Relaxed structures: MgRh

In MgRh, a fraction x of the Rh atoms was replaced by Au. Every composition used one cell of 8 atoms with 4 of these sites, and the atoms and the lattice relaxed.

Mg4Rh3Au (Im-3m), relaxed in LDA (GPAW):
{"group": "Im-3m", "cell": {"a": 6.17}, "sites": [["Au", "2a", 0, 0, 0], ["Mg", "8c", 0.25, 0.25, 0.25], ["Rh", "6b", 0, 0, 0.5]]}

Mg4Rh3Au (Im-3m), relaxed in r2SCAN (VASP):
{"group": "Im-3m", "cell": {"a": 6.24}, "sites": [["Au", "2a", 0, 0, 0], ["Mg", "8c", 0.25, 0.25, 0.25], ["Rh", "6b", 0, 0, 0.5]]}

Mg2RhAu (P4/mmm), relaxed in PBEsol (VASP):
{"group": "P4/mmm", "cell": {"a": 4.251, "c": 3.473}, "sites": [["Au", "1b", 0, 0, 0.5], ["Mg", "2f", 0, 0.5, 0], ["Rh", "1d", 0.5, 0.5, 0.5]]}

Mg2RhAu (P4/mmm), relaxed in LDA (GPAW):
{"group": "P4/mmm", "cell": {"a": 4.218, "c": 3.43}, "sites": [["Au", "1b", 0, 0, 0.5], ["Mg", "2f", 0, 0.5, 0], ["Rh", "1d", 0.5, 0.5, 0.5]]}

Mg4RhAu3 (Im-3m), relaxed in PBEsol (VASP):
{"group": "Im-3m", "cell": {"a": 6.413}, "sites": [["Au", "6b", 0, 0, 0.5], ["Mg", "8c", 0.25, 0.25, 0.25], ["Rh", "2a", 0, 0, 0]]}

Mg4RhAu3 (Im-3m), relaxed in LDA (GPAW):
{"group": "Im-3m", "cell": {"a": 6.35}, "sites": [["Au", "6b", 0, 0, 0.5], ["Mg", "8c", 0.25, 0.25, 0.25], ["Rh", "2a", 0, 0, 0]]}

Mg4RhAu3 (Im-3m), relaxed in r2SCAN (VASP):
{"group": "Im-3m", "cell": {"a": 6.431}, "sites": [["Au", "6b", 0, 0, 0.5], ["Mg", "8c", 0.25, 0.25, 0.25], ["Rh", "2a", 0, 0, 0]]}

MgAu (Pm-3m), relaxed in LDA (GPAW):
{"group": "Pm-3m", "cell": {"a": 3.222}, "sites": [["Au", "1b", 0.5, 0.5, 0.5], ["Mg", "1a", 0, 0, 0]]}
